Relaxed structures: Y3BiTe2

In Y3BiTe2, a fraction x of the Y atoms was replaced by La. Every composition used one cell of 12 atoms with 6 of these sites, and the atoms and the lattice relaxed.

Y3BiTe2 (C2/m), relaxed in BEEF-vdW (VASP):
{"group": "C2/m", "cell": {"a": 7.659, "b": 13.203, "c": 4.433, "beta": 125.34}, "sites": [["Bi", "2d", 0, 0.5, 0.5], ["Te", "4h", 0, 0.1666, 0.5], ["Y", "2a", 0, 0, 0], ["Y", "4g", 0, 0.3331, 0]]}

Y3BiTe2 (C2/m), relaxed in r2SCAN+SOC (our DFT code):
{"group": "C2/m", "cell": {"a": 7.618, "b": 13.147, "c": 4.407, "beta": 125.32}, "sites": [["Bi", "2d", 0, 0.5, 0.5], ["Te", "4h", 0, 0.167, 0.5], ["Y", "2a", 0, 0, 0], ["Y", "4g", 0, 0.3342, 0]]}

Y3BiTe2 (C2/m), relaxed in HSE06 (our DFT code):
{"group": "C2/m", "cell": {"a": 7.592, "b": 13.086, "c": 4.394, "beta": 125.32}, "sites": [["Bi", "2d", 0, 0.5, 0.5], ["Te", "4h", 0, 0.1669, 0.5], ["Y", "2a", 0, 0, 0], ["Y", "4g", 0, 0.3336, 0]]}

Y3BiTe2 (C2/m), relaxed in HISS (our DFT code):
{"group": "C2/m", "cell": {"a": 7.591, "b": 13.089, "c": 4.393, "beta": 125.31}, "sites": [["Bi", "2d", 0, 0.5, 0.5], ["Te", "4h", 0, 0.1671, 0.5], ["Y", "2a", 0, 0, 0], ["Y", "4g", 0, 0.334, 0]]}

LaY2BiTe2 (C2/m), relaxed in r2SCAN (our DFT code):
{"group": "C2/m", "cell": {"a": 7.772, "b": 13.446, "c": 4.455, "beta": 124.94}, "sites": [["Bi", "2d", 0, 0.5, 0.5], ["La", "2a", 0, 0, 0], ["Te", "4h", 0, 0.1763, 0.5], ["Y", "4g", 0, 0.3379, 0]]}

LaY2BiTe2 (C2/m), relaxed in PBEsol (our DFT code):
{"group": "C2/m", "cell": {"a": 7.661, "b": 13.238, "c": 4.395, "beta": 124.95}, "sites": [["Bi", "2d", 0, 0.5, 0.5], ["La", "2a", 0, 0, 0], ["Te", "4h", 0, 0.1753, 0.5], ["Y", "4g", 0, 0.3364, 0]]}

LaY2BiTe2 (C2/m), relaxed in HISS (our DFT code):
{"group": "C2/m", "cell": {"a": 7.737, "b": 13.413, "c": 4.427, "beta": 124.87}, "sites": [["Bi", "2d", 0, 0.5, 0.5], ["La", "2a", 0, 0, 0], ["Te", "4h", 0, 0.177, 0.5], ["Y", "4g", 0, 0.3381, 0]]}

La2YBiTe2 (C2), relaxed in r2SCAN (our DFT code):
{"group": "C2", "cell": {"a": 7.906, "b": 13.661, "c": 4.546, "beta": 125.09}, "sites": [["Bi", "2b", 0, 0.4918, 0.5], ["La", "2a", 0, 0.0021, 0], ["La", "2a", 0, 0.6631, 0], ["Te", "2b", 0, 0.1757, 0.5], ["Te", "2b", 0, 0.8329, 0.5], ["Y", "2a", 0, 0.3344, 0]]}

La2YBiTe2 (C2), relaxed in PBEsol (our DFT code):
{"group": "C2", "cell": {"a": 7.789, "b": 13.437, "c": 4.483, "beta": 125.11}, "sites": [["Bi", "2b", 0, 0.4921, 0.5], ["La", "2a", 0, 0.0024, 0], ["La", "2a", 0, 0.6645, 0], ["Te", "2b", 0, 0.1748, 0.5], ["Te", "2b", 0, 0.8336, 0.5], ["Y", "2a", 0, 0.3327, 0]]}

La2YBiTe2 (C2), relaxed in BEEF-vdW (VASP):
{"group": "C2", "cell": {"a": 7.947, "b": 13.715, "c": 4.571, "beta": 125.1}, "sites": [["Bi", "2b", 0, 0.5082, 0.5], ["La", "2a", 0, 0.3365, 0], ["La", "2a", 0, 0.9973, 0], ["Te", "2b", 0, 0.1667, 0.5], ["Te", "2b", 0, 0.8246, 0.5], ["Y", "2a", 0, 0.6667, 0]]}

La2YBiTe2 (C2), relaxed in r2SCAN+SOC (our DFT code):
{"group": "C2", "cell": {"a": 7.897, "b": 13.66, "c": 4.54, "beta": 125.06}, "sites": [["Bi", "2b", 0, 0.4917, 0.5], ["La", "2a", 0, 0.0023, 0], ["La", "2a", 0, 0.663, 0], ["Te", "2b", 0, 0.1758, 0.5], ["Te", "2b", 0, 0.833, 0.5], ["Y", "2a", 0, 0.3343, 0]]}

La2YBiTe2 (C2), relaxed in HSE06 (our DFT code):
{"group": "C2", "cell": {"a": 7.864, "b": 13.599, "c": 4.521, "beta": 125.06}, "sites": [["Bi", "2b", 0, 0.4914, 0.5], ["La", "2a", 0, 0.0025, 0], ["La", "2a", 0, 0.6631, 0], ["Te", "2b", 0, 0.1759, 0.5], ["Te", "2b", 0, 0.833, 0.5], ["Y", "2a", 0, 0.3341, 0]]}

La2YBiTe2 (C2), relaxed in HISS (our DFT code):
{"group": "C2", "cell": {"a": 7.869, "b": 13.619, "c": 4.521, "beta": 125.04}, "sites": [["Bi", "2b", 0, 0.4911, 0.5], ["La", "2a", 0, 0.0025, 0], ["La", "2a", 0, 0.6626, 0], ["Te", "2b", 0, 0.1764, 0.5], ["Te", "2b", 0, 0.8328, 0.5], ["Y", "2a", 0, 0.3346, 0]]}

La5YBi2Te4 (C2), relaxed in PBEsol (our DFT code):
{"group": "C2", "cell": {"a": 7.846, "b": 13.538, "c": 7.842, "beta": 109.45}, "sites": [["Bi", "4c", 0.2442, 0.9961, 0.7445], ["La", "2a", 0, 0.0039, 0], ["La", "2a", 0, 0.3313, 0], ["La", "2a", 0, 0.6636, 0], ["La", "2b", 0, 0.1688, 0.5], ["La", "2b", 0, 0.4982, 0.5], ["Te", "4c", 0.2409, 0.8337, 0.2519], ["Te", "4c", 0.2416, 0.6704, 0.7417], ["Y", "2b", 0, 0.8337, 0.5]]}

La5YBi2Te4 (C2), relaxed in HISS (our DFT code):
{"group": "C2", "cell": {"a": 7.934, "b": 13.705, "c": 7.928, "beta": 109.5}, "sites": [["Bi", "4c", 0.2439, 0.9956, 0.7446], ["La", "2a", 0, 0.0039, 0], ["La", "2a", 0, 0.3328, 0], ["La", "2a", 0, 0.6617, 0], ["La", "2b", 0, 0.1669, 0.5], ["La", "2b", 0, 0.4984, 0.5], ["Te", "4c", 0.2402, 0.833, 0.2529], ["Te", "4c", 0.2407, 0.6715, 0.7412], ["Y", "2b", 0, 0.8361, 0.5]]}

La3BiTe2 (C2/m), relaxed in r2SCAN (our DFT code):
{"group": "C2/m", "cell": {"a": 8.028, "b": 13.87, "c": 4.642, "beta": 125.3}, "sites": [["Bi", "2d", 0, 0.5, 0.5], ["La", "2a", 0, 0, 0], ["La", "4g", 0, 0.3337, 0], ["Te", "4h", 0, 0.1666, 0.5]]}

La3BiTe2 (C2/m), relaxed in PBEsol (our DFT code):
{"group": "C2/m", "cell": {"a": 7.906, "b": 13.637, "c": 4.574, "beta": 125.34}, "sites": [["Bi", "2d", 0, 0.5, 0.5], ["La", "2a", 0, 0, 0], ["La", "4g", 0, 0.3323, 0], ["Te", "4h", 0, 0.1661, 0.5]]}

La3BiTe2 (C2/m), relaxed in HSE06 (our DFT code):
{"group": "C2/m", "cell": {"a": 7.983, "b": 13.79, "c": 4.618, "beta": 125.29}, "sites": [["Bi", "2d", 0, 0.5, 0.5], ["La", "2a", 0, 0, 0], ["La", "4g", 0, 0.3337, 0], ["Te", "4h", 0, 0.1666, 0.5]]}

La3BiTe2 (C2/m), relaxed in HISS (our DFT code):
{"group": "C2/m", "cell": {"a": 7.995, "b": 13.802, "c": 4.625, "beta": 125.32}, "sites": [["Bi", "2d", 0, 0.5, 0.5], ["La", "2a", 0, 0, 0], ["La", "4g", 0, 0.3341, 0], ["Te", "4h", 0, 0.1667, 0.5]]}
